Computed properties of Mg3CdHgSeTe4 (P1)

This crystal was built from Cd4HgSeTe4 (I-4; itself made from CdTe by substitution) by replacing 75% of the Cd by Mg in an ordered pattern.

How was it computed?
The geometry is from r2SCAN (VASP, 450 eV cutoff). Single-point runs followed with the hybrid HSE06 (VASP). Values from PBEsol (VASP) follow a separate relaxation.

Computing times, on virtual CPUs of a shared AMD EPYC server
Method | k-points | One run
r2SCAN (VASP) | 4×4×4 | not given
PBEsol (VASP) | 4×4×4 | not given
GLLB-SC (GPAW) | 4×4×4 | 3.9 min on 2 CPUs
TASK (GPAW) | 4×4×4 | 7.8 min on 4 CPUs
r2SCANh (VASP) | 3×3×3 | not given
HSE06 (VASP) | 3×3×3 | not given
One run is the wall time to compute the 10-atom cell from scratch, at fixed geometry with those k-points, plus any analysis of its bands, orbitals and charges, which differs between methods.

Spin-orbit coupling is left out of the properties listed below, though the crystal holds Hg and Te.

Where are the atoms?
The crystal is triclinic (P1). Its primitive cell in extended XYZ format, in Å:
10
Lattice="-5.0565 5.0453 3.2028 5.0564 -5.0436 3.1998 5.0701 5.0572 -3.2" pbc="T T T"
Se 5.034 5.075 -3.171
Mg 3.148 5.992 1.716
Mg 4.102 3.158 -1.707
Mg 0.946 1.918 1.479
Cd 1.955 -0.965 4.887
Te 6.087 2.072 -0.063
Te 2.976 1.085 3.207
Te 2.101 4.01 0.041
Te -1.007 2.941 3.206
Hg 5.069 0.014 1.614

What does the calculation predict?
Property | r2SCAN | HSE06 | PBEsol
Band gap (eV) | 1.82 | 2.13 | 1.28
Formation energy (eV/atom) | −0.844 | n/a | −0.654
Volume per atom (Å³) | 32.75 | n/a | 32.25
Bulk modulus (GPa) | 41 | n/a | 40
Harmonic-mean electron mass (m_e) | 0.168 | n/a | 0.124

In r2SCAN the gap is direct; the valence edge is mainly Te p. TASK in the program GPAW disagrees on the harmonic-mean electron mass, giving 0.304 m_e.

What is known of its stability?
At 0 K, PBEsol finds no imaginary vibration at the zone centre.